Relaxed structures: Cd2ZnSeTe2

In Cd2ZnSeTe2, one Te atom in 16 (site 3 of 4) was replaced by S, Sb or I. All runs used one cell of 48 atoms, in which the atoms and the lattice relaxed.

Cd2ZnSeTe2 (P3m1), relaxed in r2SCAN:
{"group": "P3m1", "cell": {"a": 4.425, "c": 21.824}, "sites": [["Cd", "1a", 0, 0, 0.4943], ["Cd", "1b", "1/3", "2/3", 0.8543], ["Cd", "1c", "2/3", "1/3", 0.1545], ["Cd", "1c", "2/3", "1/3", 0.6743], ["Se", "1a", 0, 0, 0.1164], ["Se", "1b", "1/3", "2/3", 0.9757], ["Te", "1a", 0, 0, 0.6231], ["Te", "1b", "1/3", "2/3", 0.4433], ["Te", "1c", "2/3", "1/3", 0.2843], ["Te", "1c", "2/3", "1/3", 0.8031], ["Zn", "1a", 0, 0, 0.0044], ["Zn", "1b", "1/3", "2/3", 0.3224]]}

Cd2ZnSeTe2 (P3m1), relaxed in r2SCAN+D3(BJ)-ATM:
{"group": "P3m1", "cell": {"a": 4.403, "c": 21.736}, "sites": [["Cd", "1a", 0, 0, 0.5056], ["Cd", "1b", "1/3", "2/3", 0.1454], ["Cd", "1c", "2/3", "1/3", 0.3255], ["Cd", "1c", "2/3", "1/3", 0.8455], ["Se", "1a", 0, 0, 0.8836], ["Se", "1b", "1/3", "2/3", 0.0241], ["Te", "1a", 0, 0, 0.377], ["Te", "1b", "1/3", "2/3", 0.5569], ["Te", "1c", "2/3", "1/3", 0.1969], ["Te", "1c", "2/3", "1/3", 0.7158], ["Zn", "1a", 0, 0, 0.9958], ["Zn", "1b", "1/3", "2/3", 0.6778]]}

S substituting for Te (site 3 of 4) in Cd2ZnSeTe2 (P3m1), 1 in 16, relaxed in r2SCAN:
{"group": "P3m1", "cell": {"a": 8.81, "c": 21.715}, "sites": [["Cd", "1a", 0, 0, 0.4921], ["Cd", "1b", "1/3", "2/3", 0.3258], ["Cd", "1b", "1/3", "2/3", 0.8435], ["Cd", "1c", "2/3", "1/3", 0.1506], ["Cd", "3d", 0.0026, 0.5013, 0.5058], ["Cd", "3d", 0.1656, 0.3313, 0.1465], ["Cd", "3d", 0.3127, 0.1563, 0.3306], ["Cd", "3d", 0.3335, 0.1667, 0.8453], ["S", "1a", 0, 0, 0.3744], ["Se", "1a", 0, 0, 0.8836], ["Se", "1c", "2/3", "1/3", 0.0276], ["Se", "3d", 0.0004, 0.5002, 0.8838], ["Se", "3d", 0.1664, 0.3328, 0.0249], ["Te", "1b", "1/3", "2/3", 0.1968], ["Te", "1b", "1/3", "2/3", 0.7124], ["Te", "1c", "2/3", "1/3", 0.5558], ["Te", "3d", 0.1623, 0.3246, 0.5536], ["Te", "3d", 0.3301, 0.1651, 0.2007], ["Te", "3d", 0.3334, 0.1667, 0.715], ["Te", "3d", 0.5007, 0.0014, 0.3768], ["Zn", "1a", 0, 0, 0.996], ["Zn", "1c", "2/3", "1/3", 0.6765], ["Zn", "3d", 0.1652, 0.3304, 0.6754], ["Zn", "3d", 0.5004, 0.0008, 0.9965]]}

S substituting for Te (site 3 of 4) in Cd2ZnSeTe2 (P3m1), 1 in 16, relaxed in PBEsol:
{"group": "P3m1", "cell": {"a": 8.734, "c": 21.505}, "sites": [["Cd", "1a", 0, 0, 0.4916], ["Cd", "1b", "1/3", "2/3", 0.326], ["Cd", "1b", "1/3", "2/3", 0.8433], ["Cd", "1c", "2/3", "1/3", 0.151], ["Cd", "3d", 0.0029, 0.5014, 0.5056], ["Cd", "3d", 0.1657, 0.3315, 0.1466], ["Cd", "3d", 0.3126, 0.1563, 0.3306], ["Cd", "3d", 0.3335, 0.1668, 0.8452], ["S", "1a", 0, 0, 0.3741], ["Se", "1a", 0, 0, 0.8835], ["Se", "1c", "2/3", "1/3", 0.0279], ["Se", "3d", 0.0005, 0.5003, 0.8837], ["Se", "3d", 0.1664, 0.3328, 0.0249], ["Te", "1b", "1/3", "2/3", 0.197], ["Te", "1b", "1/3", "2/3", 0.7122], ["Te", "1c", "2/3", "1/3", 0.5554], ["Te", "3d", 0.162, 0.324, 0.5533], ["Te", "3d", 0.3299, 0.1649, 0.2008], ["Te", "3d", 0.3334, 0.1667, 0.7149], ["Te", "3d", 0.5008, 0.0016, 0.3767], ["Zn", "1a", 0, 0, 0.9967], ["Zn", "1c", "2/3", "1/3", 0.6765], ["Zn", "3d", 0.1652, 0.3304, 0.6753], ["Zn", "3d", 0.5005, 0.0009, 0.9972]]}

S substituting for Te (site 3 of 4) in Cd2ZnSeTe2 (P3m1), 1 in 16, relaxed in r2SCAN+D3(BJ)-ATM:
{"group": "P3m1", "cell": {"a": 8.766, "c": 21.626}, "sites": [["Cd", "1a", 0, 0, 0.4919], ["Cd", "1b", "1/3", "2/3", 0.3255], ["Cd", "1b", "1/3", "2/3", 0.8434], ["Cd", "1c", "2/3", "1/3", 0.1503], ["Cd", "3d", 0.0028, 0.5014, 0.5058], ["Cd", "3d", 0.1655, 0.331, 0.1462], ["Cd", "3d", 0.3127, 0.1564, 0.3305], ["Cd", "3d", 0.3335, 0.1668, 0.8453], ["S", "1a", 0, 0, 0.3744], ["Se", "1a", 0, 0, 0.8836], ["Se", "1c", "2/3", "1/3", 0.0274], ["Se", "3d", 0.0005, 0.5003, 0.8839], ["Se", "3d", 0.1664, 0.3327, 0.0247], ["Te", "1b", "1/3", "2/3", 0.1967], ["Te", "1b", "1/3", "2/3", 0.7124], ["Te", "1c", "2/3", "1/3", 0.5559], ["Te", "3d", 0.1621, 0.3242, 0.5538], ["Te", "3d", 0.3302, 0.1651, 0.2008], ["Te", "3d", 0.3334, 0.1667, 0.7151], ["Te", "3d", 0.5007, 0.0013, 0.3769], ["Zn", "1a", 0, 0, 0.9962], ["Zn", "1c", "2/3", "1/3", 0.6767], ["Zn", "3d", 0.1652, 0.3304, 0.6755], ["Zn", "3d", 0.5004, 0.0008, 0.9967]]}

Sb substituting for Te (site 3 of 4) in Cd2ZnSeTe2 (P3m1), 1 in 16, spin-polarized, relaxed in r2SCAN:
{"group": "P3m1", "cell": {"a": 8.817, "c": 21.925}, "sites": [["Cd", "1a", 0, 0, 0.5034], ["Cd", "1b", "1/3", "2/3", 0.3273], ["Cd", "1b", "1/3", "2/3", 0.8454], ["Cd", "1c", "2/3", "1/3", 0.1433], ["Cd", "3d", 0.0016, 0.5008, 0.506], ["Cd", "3d", 0.1672, 0.3343, 0.1455], ["Cd", "3d", 0.3248, 0.1624, 0.3244], ["Cd", "3d", 0.3333, 0.1667, 0.8453], ["Sb", "1a", 0, 0, 0.3786], ["Se", "1a", 0, 0, 0.884], ["Se", "1c", "2/3", "1/3", 0.0232], ["Se", "3d", 0.0001, 0.5, 0.8838], ["Se", "3d", 0.1669, 0.3338, 0.0246], ["Te", "1b", "1/3", "2/3", 0.1985], ["Te", "1b", "1/3", "2/3", 0.7165], ["Te", "1c", "2/3", "1/3", 0.5569], ["Te", "3d", 0.166, 0.332, 0.5578], ["Te", "3d", 0.3334, 0.1667, 0.7161], ["Te", "3d", 0.3351, 0.1676, 0.1964], ["Te", "3d", 0.5016, 0.0032, 0.3772], ["Zn", "1a", 0, 0, 0.9956], ["Zn", "1c", "2/3", "1/3", 0.6774], ["Zn", "3d", 0.0008, 0.5004, 0.9952], ["Zn", "3d", 0.167, 0.3339, 0.6779]]}

Sb substituting for Te (site 3 of 4) in Cd2ZnSeTe2 (P3m1), 1 in 16, spin-polarized, relaxed in PBEsol:
{"group": "P3m1", "cell": {"a": 8.739, "c": 21.714}, "sites": [["Cd", "1a", 0, 0, 0.5035], ["Cd", "1b", "1/3", "2/3", 0.3277], ["Cd", "1b", "1/3", "2/3", 0.8453], ["Cd", "1c", "2/3", "1/3", 0.1433], ["Cd", "3d", 0.0015, 0.5008, 0.5056], ["Cd", "3d", 0.1672, 0.3344, 0.1457], ["Cd", "3d", 0.3248, 0.1624, 0.3244], ["Cd", "3d", 0.3333, 0.1666, 0.8451], ["Sb", "1a", 0, 0, 0.3786], ["Se", "1a", 0, 0, 0.8839], ["Se", "1c", "2/3", "1/3", 0.023], ["Se", "3d", 0.0001, 0.5, 0.8836], ["Se", "3d", 0.1669, 0.3338, 0.0247], ["Te", "1b", "1/3", "2/3", 0.1989], ["Te", "1b", "1/3", "2/3", 0.7164], ["Te", "1c", "2/3", "1/3", 0.5566], ["Te", "3d", 0.1661, 0.3321, 0.5575], ["Te", "3d", 0.3334, 0.1667, 0.7159], ["Te", "3d", 0.3354, 0.1677, 0.1966], ["Te", "3d", 0.5019, 0.0037, 0.3771], ["Zn", "1a", 0, 0, 0.9962], ["Zn", "1c", "2/3", "1/3", 0.6773], ["Zn", "3d", 0.0009, 0.5004, 0.9958], ["Zn", "3d", 0.167, 0.3341, 0.6779]]}

Sb substituting for Te (site 3 of 4) in Cd2ZnSeTe2 (P3m1), 1 in 16, spin-polarized, relaxed in r2SCAN+D3(BJ)-ATM:
{"group": "P3m1", "cell": {"a": 8.772, "c": 21.841}, "sites": [["Cd", "1a", 0, 0, 0.5035], ["Cd", "1b", "1/3", "2/3", 0.3274], ["Cd", "1b", "1/3", "2/3", 0.8454], ["Cd", "1c", "2/3", "1/3", 0.143], ["Cd", "3d", 0.0015, 0.5008, 0.5058], ["Cd", "3d", 0.1672, 0.3344, 0.1452], ["Cd", "3d", 0.3245, 0.1623, 0.3242], ["Cd", "3d", 0.3333, 0.1666, 0.8452], ["Sb", "1a", 0, 0, 0.3788], ["Se", "1a", 0, 0, 0.8841], ["Se", "1c", "2/3", "1/3", 0.0229], ["Se", "3d", 0.0001, 0.5, 0.8838], ["Se", "3d", 0.1669, 0.3338, 0.0244], ["Te", "1b", "1/3", "2/3", 0.1987], ["Te", "1b", "1/3", "2/3", 0.7166], ["Te", "1c", "2/3", "1/3", 0.557], ["Te", "3d", 0.1661, 0.3322, 0.558], ["Te", "3d", 0.3335, 0.1667, 0.7161], ["Te", "3d", 0.3352, 0.1676, 0.1964], ["Te", "3d", 0.5018, 0.0036, 0.3773], ["Zn", "1a", 0, 0, 0.9957], ["Zn", "1c", "2/3", "1/3", 0.6775], ["Zn", "3d", 0.0008, 0.5004, 0.9954], ["Zn", "3d", 0.167, 0.334, 0.6781]]}

I substituting for Te (site 3 of 4) in Cd2ZnSeTe2 (P3m1), 1 in 16, relaxed in r2SCAN:
{"group": "P3m1", "cell": {"a": 8.87, "c": 21.978}, "sites": [["Cd", "1a", 0, 0, 0.5203], ["Cd", "1b", "1/3", "2/3", 0.3211], ["Cd", "1b", "1/3", "2/3", 0.8479], ["Cd", "1c", "2/3", "1/3", 0.143], ["Cd", "3d", 0.1674, 0.3349, 0.142], ["Cd", "3d", 0.3332, 0.1666, 0.8468], ["Cd", "3d", 0.3548, 0.1774, 0.3208], ["Cd", "3d", 0.5023, 0.0046, 0.5063], ["I", "1a", 0, 0, 0.38], ["Se", "1a", 0, 0, 0.8833], ["Se", "1c", "2/3", "1/3", 0.0237], ["Se", "3d", 0.1666, 0.3332, 0.023], ["Se", "3d", 0.5003, 0.0006, 0.8835], ["Te", "1b", "1/3", "2/3", 0.1948], ["Te", "1b", "1/3", "2/3", 0.7174], ["Te", "1c", "2/3", "1/3", 0.5584], ["Te", "3d", 0.0042, 0.5021, 0.3774], ["Te", "3d", 0.1704, 0.3409, 0.558], ["Te", "3d", 0.3315, 0.1658, 0.195], ["Te", "3d", 0.3329, 0.1665, 0.7161], ["Zn", "1a", 0, 0, 0.9955], ["Zn", "1c", "2/3", "1/3", 0.6805], ["Zn", "3d", 0.1674, 0.3347, 0.6801], ["Zn", "3d", 0.5003, 0.0007, 0.9956]]}

I substituting for Te (site 3 of 4) in Cd2ZnSeTe2 (P3m1), 1 in 16, relaxed in PBEsol:
{"group": "P3m1", "cell": {"a": 8.787, "c": 21.754}, "sites": [["Cd", "1a", 0, 0, 0.5187], ["Cd", "1b", "1/3", "2/3", 0.3211], ["Cd", "1b", "1/3", "2/3", 0.8473], ["Cd", "1c", "2/3", "1/3", 0.1435], ["Cd", "3d", 0.1672, 0.3344, 0.1426], ["Cd", "3d", 0.333, 0.1665, 0.8465], ["Cd", "3d", 0.3532, 0.1766, 0.3214], ["Cd", "3d", 0.5023, 0.0047, 0.506], ["I", "1a", 0, 0, 0.3799], ["Se", "1a", 0, 0, 0.8833], ["Se", "1c", "2/3", "1/3", 0.0236], ["Se", "3d", 0.1667, 0.3333, 0.0232], ["Se", "3d", 0.5002, 0.0004, 0.8833], ["Te", "1b", "1/3", "2/3", 0.1947], ["Te", "1b", "1/3", "2/3", 0.7171], ["Te", "1c", "2/3", "1/3", 0.5583], ["Te", "3d", 0.0044, 0.5022, 0.3773], ["Te", "3d", 0.1705, 0.341, 0.5577], ["Te", "3d", 0.3318, 0.1659, 0.1953], ["Te", "3d", 0.3326, 0.1663, 0.7161], ["Zn", "1a", 0, 0, 0.996], ["Zn", "1c", "2/3", "1/3", 0.6805], ["Zn", "3d", 0.1672, 0.3344, 0.6797], ["Zn", "3d", 0.5003, 0.0007, 0.9961]]}

I substituting for Te (site 3 of 4) in Cd2ZnSeTe2 (P3m1), 1 in 16, relaxed in r2SCAN+D3(BJ)-ATM:
{"group": "P3m1", "cell": {"a": 8.823, "c": 21.884}, "sites": [["Cd", "1a", 0, 0, 0.5197], ["Cd", "1b", "1/3", "2/3", 0.3209], ["Cd", "1b", "1/3", "2/3", 0.8478], ["Cd", "1c", "2/3", "1/3", 0.1429], ["Cd", "3d", 0.1673, 0.3346, 0.1418], ["Cd", "3d", 0.3331, 0.1665, 0.8467], ["Cd", "3d", 0.3539, 0.1769, 0.321], ["Cd", "3d", 0.5023, 0.0047, 0.5062], ["I", "1a", 0, 0, 0.3805], ["Se", "1a", 0, 0, 0.8833], ["Se", "1c", "2/3", "1/3", 0.0234], ["Se", "3d", 0.1666, 0.3333, 0.0227], ["Se", "3d", 0.5003, 0.0006, 0.8834], ["Te", "1b", "1/3", "2/3", 0.1947], ["Te", "1b", "1/3", "2/3", 0.7175], ["Te", "1c", "2/3", "1/3", 0.5587], ["Te", "3d", 0.0043, 0.5021, 0.3775], ["Te", "3d", 0.1705, 0.341, 0.5582], ["Te", "3d", 0.3315, 0.1658, 0.1952], ["Te", "3d", 0.3328, 0.1664, 0.7162], ["Zn", "1a", 0, 0, 0.9956], ["Zn", "1c", "2/3", "1/3", 0.6807], ["Zn", "3d", 0.1673, 0.3347, 0.6801], ["Zn", "3d", 0.5004, 0.0007, 0.9957]]}
